Crystal record: Sr5CaZn4Ga2 (P3m1)

This crystal was derived from Ca3Zn2Ga (P-3m1) by replacing 83.3% of the Ca by Sr in an ordered pattern.

Structure relaxed by r2SCAN in the program VASP. Relaxed separately: PBEsol (VASP) and the machine-learned potential MACE-MPA-0.

Computing times, on virtual CPUs of a shared Intel Xeon server
Method | k-points | One run
r2SCAN (VASP) | 7×7×3 | not given
r2SCAN (GPAW) | 7×7×3 | 37 min on 8 CPUs
PBEsol (VASP) | 7×7×3 | not given
MACE-MPA-0 | n/a | under 1 s on 1 CPU
One run is the wall time to compute the 12-atom cell from scratch, at fixed geometry with those k-points, plus any analysis of its bands, orbitals and charges, which differs between methods.

The density of states is a broadened average over interpolated bands, and can be 20% or more from the value at the Fermi level itself.

The crystal is trigonal (P3m1). Its primitive cell in POSCAR format:
Sr5CaZn4Ga2
1.0
2.7145 0 4.7016
-5.4289 0 0
0 -13.36 0
Sr Ca Zn Ga
5 1 4 2
Direct
0 0 0.2465
0 0 0.7556
0.3333 0.6667 0.0788
0.3333 0.6667 0.5853
0.6667 0.3333 0.4147
0.6667 0.3333 0.9188
0 0 0.9962
0 0 0.5002
0.3333 0.6667 0.3283
0.6667 0.3333 0.6761
0.3333 0.6667 0.8344
0.6667 0.3333 0.165

Property | Method and value
Formation energy (eV/atom) | r2SCAN gives −0.260, PBEsol gives −0.230, MACE-MPA-0 gives −0.262
Volume per atom (Å³) | r2SCAN gives 28.42, PBEsol gives 27.26, MACE-MPA-0 gives 29.38
Bulk modulus (GPa) | MACE-MPA-0 gives 27
Density of states within 0.4 eV of E_F (states/eV per atom) | r2SCAN gives 0.61, PBEsol gives 0.63

It has no band gap in r2SCAN, and the states at the Fermi level are mainly Zn p, Sr d and Ga p.

At 0 K, MACE-MPA-0 finds no imaginary vibration in a supercell of 48 atoms. Its r2SCAN energy of mixing from Ca3Zn2Ga and Sr3Zn2Ga in the P-3m1 structure is +7 meV/atom.